Relaxed structures: RbCl

Hydrostatic pressure was applied to RbCl. The atoms and the lattice relaxed at each pressure.

RbCl (Fm-3m), relaxed in SCAN (VASP):
{"group": "Fm-3m", "cell": {"a": 6.578}, "sites": [["Cl", "4b", 0, 0, 0.5], ["Rb", "4a", 0, 0, 0]]}

RbCl (Fm-3m), at 0.5 GPa, relaxed in PBEsol (Quantum ESPRESSO):
{"group": "Fm-3m", "cell": {"a": 6.48}, "sites": [["Cl", "4b", 0, 0, 0.5], ["Rb", "4a", 0, 0, 0]]}

RbCl (Fm-3m), at 0.5 GPa, relaxed in PBE (VASP):
{"group": "Fm-3m", "cell": {"a": 6.626}, "sites": [["Cl", "4b", 0, 0, 0.5], ["Rb", "4a", 0, 0, 0]]}

RbCl (Fm-3m), at 0.5 GPa, relaxed in SCAN (VASP):
{"group": "Fm-3m", "cell": {"a": 6.521}, "sites": [["Cl", "4b", 0, 0, 0.5], ["Rb", "4a", 0, 0, 0]]}

RbCl (Fm-3m), at 0.5 GPa, relaxed in PBE+D3(BJ) (CP2K):
{"group": "Fm-3m", "cell": {"a": 6.564}, "sites": [["Cl", "4b", 0, 0, 0.5], ["Rb", "4a", 0, 0, 0]]}

RbCl (Fm-3m), at 1 GPa, relaxed in PBEsol (Quantum ESPRESSO):
{"group": "Fm-3m", "cell": {"a": 6.426}, "sites": [["Cl", "4b", 0, 0, 0.5], ["Rb", "4a", 0, 0, 0]]}

RbCl (Fm-3m), at 1 GPa, relaxed in PBE (VASP):
{"group": "Fm-3m", "cell": {"a": 6.565}, "sites": [["Cl", "4b", 0, 0, 0.5], ["Rb", "4a", 0, 0, 0]]}

RbCl (Fm-3m), at 1 GPa, relaxed in SCAN (VASP):
{"group": "Fm-3m", "cell": {"a": 6.47}, "sites": [["Cl", "4b", 0, 0, 0.5], ["Rb", "4a", 0, 0, 0]]}

RbCl (Fm-3m), at 1 GPa, relaxed in PBE+D3(BJ) (CP2K):
{"group": "Fm-3m", "cell": {"a": 6.51}, "sites": [["Cl", "4b", 0, 0, 0.5], ["Rb", "4a", 0, 0, 0]]}

RbCl (Fm-3m), at 2 GPa, relaxed in PBEsol (Quantum ESPRESSO):
{"group": "Fm-3m", "cell": {"a": 6.338}, "sites": [["Cl", "4b", 0, 0, 0.5], ["Rb", "4a", 0, 0, 0]]}

RbCl (Fm-3m), at 2 GPa, relaxed in PBE (VASP):
{"group": "Fm-3m", "cell": {"a": 6.463}, "sites": [["Cl", "4b", 0, 0, 0.5], ["Rb", "4a", 0, 0, 0]]}

RbCl (Fm-3m), at 2 GPa, relaxed in SCAN (VASP):
{"group": "Fm-3m", "cell": {"a": 6.384}, "sites": [["Cl", "4b", 0, 0, 0.5], ["Rb", "4a", 0, 0, 0]]}

RbCl (Fm-3m), at 2 GPa, relaxed in PBE+D3(BJ) (CP2K):
{"group": "Fm-3m", "cell": {"a": 6.42}, "sites": [["Cl", "4b", 0, 0, 0.5], ["Rb", "4a", 0, 0, 0]]}
